Crystal record: Na2PbGeS4 (C2/m)

The starting structure is that of NaInS2 (R-3m), with In replaced by equal parts of Pb and Ge in one ordered arrangement.

Method
Structure relaxed by PBE in the program VASP. Also run on that structure: LAK (VASP). Relaxed separately: the machine-learned potential PET-OMat-S.

Computing times, on virtual CPUs of a shared server
Method | k-points | One run
PBE (VASP) | 10×10×6 | 3.4 min on 4 CPUs
LAK (VASP) | 10×10×6 | 5.4 min on 12 CPUs
PET-OMat-S | n/a | under 1 s on 1 CPU
One run is the wall time to compute the 8-atom cell from scratch, at fixed geometry with those k-points, plus any analysis of its bands, orbitals and charges, which differs between methods.

A machine-learned potential finds that this structure, once disturbed, distorts and gains at least 95 meV per atom. The density of states is a broadened average over interpolated bands, and can be 20% or more from the value at the Fermi level itself. The formation energy's elemental references include the S8 molecule.

Structure
The crystal is monoclinic (C2/m). Its primitive cell in extended XYZ format, in Å:
8
Lattice="6.7592 -1.9152 -0.1456 6.7592 1.9152 -0.1456 -1.2339 0 6.9618" pbc="T T T"
Na 9.907 0 1.45
Na 2.378 0 5.221
S 1.161 0 2.134
S 5.207 0 0.577
S 7.077 0 6.094
S 11.124 0 4.536
Ge 0 0 0
Pb 6.142 0 3.335

Stability
At 0 K, local-orbital PBEsol in the program SIESTA finds no imaginary vibration at the zone centre, though PET-OMat-S finds it unstable, with imaginary vibration at the zone centre (down to 78i cm⁻¹).

Properties
Property | Method and value
Formation energy (eV/atom) | PBE gives −0.580, PET-OMat-S gives −0.593
Volume per atom (Å³) | PBE gives 22.44, PET-OMat-S gives 22.50
Bulk modulus (GPa) | PET-OMat-S gives 24
Density of states at E_F (states/eV per atom) | PBE gives 0.21, LAK gives 0.07
Highest phonon at Γ (cm⁻¹) | PET-OMat-S gives 265

It has no band gap in PBE, and the states at the Fermi level are mainly S p.